Relaxed structures: BaSnF4

Biaxial strain was applied to BaSnF4 in the (001) plane. Positive strain is tensile. Indices refer to the conventional cell of the ordered crystal (P4/nmm). The atoms and the rest of the lattice relaxed, so that the only stress is the imposed one.

BaSnF4 (P4/nmm), -0.8% biaxial strain in the (001) plane, relaxed in PBE+D3(BJ) (GPAW):
{"group": "P4/nmm", "origin": 2, "cell": {"a": 4.36, "c": 10.986}, "sites": [["Ba", "2c", 0.25, 0.25, 0.6365], ["F", "2b", 0.25, 0.75, 0.5], ["F", "2c", 0.25, 0.25, 0.3103], ["F", "4f", 0.25, 0.75, 0.1784], ["Sn", "2c", 0.25, 0.25, 0.119]]}

BaSnF4 (P4/nmm), -1.6% biaxial strain in the (001) plane, relaxed in PBE+D3(BJ) (GPAW):
{"group": "P4/nmm", "origin": 2, "cell": {"a": 4.325, "c": 11.095}, "sites": [["Ba", "2c", 0.25, 0.25, 0.637], ["F", "2b", 0.25, 0.75, 0.5], ["F", "2c", 0.25, 0.25, 0.3084], ["F", "4f", 0.25, 0.75, 0.178], ["Sn", "2c", 0.25, 0.25, 0.118]]}

BaSnF4 (P4/nmm), -2.4% biaxial strain in the (001) plane, relaxed in PBE+D3(BJ) (GPAW):
{"group": "P4/nmm", "origin": 2, "cell": {"a": 4.29, "c": 11.209}, "sites": [["Ba", "2c", 0.25, 0.25, 0.6372], ["F", "2b", 0.25, 0.75, 0.5], ["F", "2c", 0.25, 0.25, 0.3072], ["F", "4f", 0.25, 0.75, 0.1781], ["Sn", "2c", 0.25, 0.25, 0.1175]]}

BaSnF4 (P4/nmm), -2.4% biaxial strain in the (001) plane, other dimensions held, relaxed in PBE+D3(BJ) (GPAW):
{"group": "P4/nmm", "origin": 2, "cell": {"a": 4.29, "c": 10.875}, "sites": [["Ba", "2c", 0.25, 0.25, 0.6395], ["F", "2b", 0.25, 0.75, 0.5], ["F", "2c", 0.25, 0.25, 0.306], ["F", "4f", 0.25, 0.75, 0.1738], ["Sn", "2c", 0.25, 0.25, 0.1114]]}
